Relaxed structures: GaN

In GaN, one Ga atom in 27 was replaced by Fe, Cd or Eu. All runs used one cell of 54 atoms, in which the atoms and the lattice relaxed.

GaN (Fm-3m), relaxed in PBEsol (our DFT code):
{"group": "Fm-3m", "cell": {"a": 4.219}, "sites": [["Ga", "4a", 0, 0, 0], ["N", "4b", 0, 0, 0.5]]}

Fe substituting for Ga in GaN (Fm-3m), 1 in 27, spin-polarized, relaxed in PBEsol (our DFT code):
{"group": "Fm-3m", "cell": {"a": 12.646}, "sites": [["Fe", "4a", 0, 0, 0], ["Ga", "24e", 0, 0, 0.3342], ["Ga", "32f", 0.1668, 0.1668, 0.3332], ["Ga", "48h", 0, 0.1659, 0.1659], ["N", "4b", 0, 0, 0.5], ["N", "24e", 0, 0, 0.1617], ["N", "32f", 0.1666, 0.1666, 0.1666], ["N", "48i", 0, 0.1664, 0.3336]]}

Fe substituting for Ga in GaN (Fm-3m), 1 in 27, spin-polarized, relaxed in N12 (VASP):
{"group": "Fm-3m", "cell": {"a": 12.557}, "sites": [["Fe", "4a", 0, 0, 0], ["Ga", "24e", 0, 0, 0.3336], ["Ga", "32f", 0.1667, 0.1667, 0.3333], ["Ga", "48h", 0, 0.1657, 0.1657], ["N", "4b", 0, 0, 0.5], ["N", "24e", 0, 0, 0.1638], ["N", "32f", 0.1666, 0.1666, 0.1666], ["N", "48i", 0, 0.1666, 0.3334]]}

Fe substituting for Ga in GaN (Fm-3m), 1 in 27, spin-polarized, relaxed in r2SCAN (our DFT code) (doubtful):
{"group": "Fm-3m", "cell": {"a": 12.659}, "sites": [["Fe", "4a", 0, 0, 0], ["Ga", "24e", 0, 0, 0.3332], ["Ga", "32f", 0.1666, 0.1666, 0.3334], ["Ga", "48h", 0, 0.1668, 0.1668], ["N", "4b", 0, 0, 0.5], ["N", "24e", 0, 0, 0.1687], ["N", "32f", 0.1666, 0.1666, 0.1666], ["N", "48i", 0, 0.1669, 0.3331]]}

Cd substituting for Ga in GaN (Fm-3m), 1 in 27, spin-polarized, relaxed in PBEsol (our DFT code):
{"group": "Fm-3m", "cell": {"a": 12.721}, "sites": [["Cd", "4a", 0, 0, 0], ["Ga", "24e", 0, 0, 0.3338], ["Ga", "32f", 0.1667, 0.1667, 0.3333], ["Ga", "48h", 0, 0.1673, 0.1673], ["N", "4b", 0, 0, 0.5], ["N", "24e", 0, 0, 0.1768], ["N", "32f", 0.1668, 0.1668, 0.1668], ["N", "48i", 0, 0.1671, 0.3329]]}

Cd substituting for Ga in GaN (Fm-3m), 1 in 27, spin-polarized, relaxed in N12 (VASP):
{"group": "Fm-3m", "cell": {"a": 12.646}, "sites": [["Cd", "4a", 0, 0, 0], ["Ga", "24e", 0, 0, 0.3339], ["Ga", "32f", 0.1665, 0.1665, 0.3335], ["Ga", "48h", 0, 0.1672, 0.1672], ["N", "4b", 0, 0, 0.5], ["N", "24e", 0, 0, 0.1776], ["N", "32f", 0.1667, 0.1667, 0.1667], ["N", "48i", 0, 0.167, 0.333]]}

Cd substituting for Ga in GaN (Fm-3m), 1 in 27, spin-polarized, relaxed in r2SCAN (our DFT code):
{"group": "Fm-3m", "cell": {"a": 12.717}, "sites": [["Cd", "4a", 0, 0, 0], ["Ga", "24e", 0, 0, 0.3338], ["Ga", "32f", "1/6", "1/6", "1/3"], ["Ga", "48h", 0, 0.1673, 0.1673], ["N", "4b", 0, 0, 0.5], ["N", "24e", 0, 0, 0.177], ["N", "32f", 0.1668, 0.1668, 0.1668], ["N", "48i", 0, 0.1671, 0.3329]]}

Cd substituting for Ga in GaN (Fm-3m), 1 in 27, spin-polarized, relaxed in HSE06 (our DFT code):
{"group": "Fm-3m", "cell": {"a": 12.695}, "sites": [["Cd", "4a", 0, 0, 0], ["Ga", "24e", 0, 0, 0.334], ["Ga", "32f", 0.1666, 0.1666, 0.3334], ["Ga", "48h", 0, 0.1672, 0.1672], ["N", "4b", 0, 0, 0.5], ["N", "24e", 0, 0, 0.1767], ["N", "32f", 0.1668, 0.1668, 0.1668], ["N", "48i", 0, 0.167, 0.333]]}

Eu substituting for Ga in GaN (Fm-3m), 1 in 27, spin-polarized, relaxed in PBEsol (our DFT code):
{"group": "Fm-3m", "cell": {"a": 12.77}, "sites": [["Eu", "4a", 0, 0, 0], ["Ga", "24e", 0, 0, 0.3339], ["Ga", "32f", 0.1668, 0.1668, 0.3332], ["Ga", "48h", 0, 0.169, 0.169], ["N", "4b", 0, 0, 0.5], ["N", "24e", 0, 0, 0.1793], ["N", "32f", 0.1668, 0.1668, 0.1668], ["N", "48i", 0, 0.1674, 0.3326]]}

Eu substituting for Ga in GaN (Fm-3m), 1 in 27, spin-polarized, relaxed in N12 (VASP):
{"group": "Fm-3m", "cell": {"a": 12.699}, "sites": [["Eu", "4a", 0, 0, 0], ["Ga", "24e", 0, 0, 0.3338], ["Ga", "32f", 0.1665, 0.1665, 0.3335], ["Ga", "48h", 0, 0.1693, 0.1693], ["N", "4b", 0, 0, 0.5], ["N", "24e", 0, 0, 0.1802], ["N", "32f", 0.1668, 0.1668, 0.1668], ["N", "48i", 0, 0.1672, 0.3328]]}

Eu substituting for Ga in GaN (Fm-3m), 1 in 27, spin-polarized, relaxed in r2SCAN (our DFT code):
{"group": "Fm-3m", "cell": {"a": 12.77}, "sites": [["Eu", "4a", 0, 0, 0], ["Ga", "24e", 0, 0, 0.3339], ["Ga", "32f", 0.1668, 0.1668, 0.3332], ["Ga", "48h", 0, 0.1692, 0.1692], ["N", "4b", 0, 0, 0.5], ["N", "24e", 0, 0, 0.1797], ["N", "32f", 0.1668, 0.1668, 0.1668], ["N", "48i", 0, 0.1674, 0.3326]]}
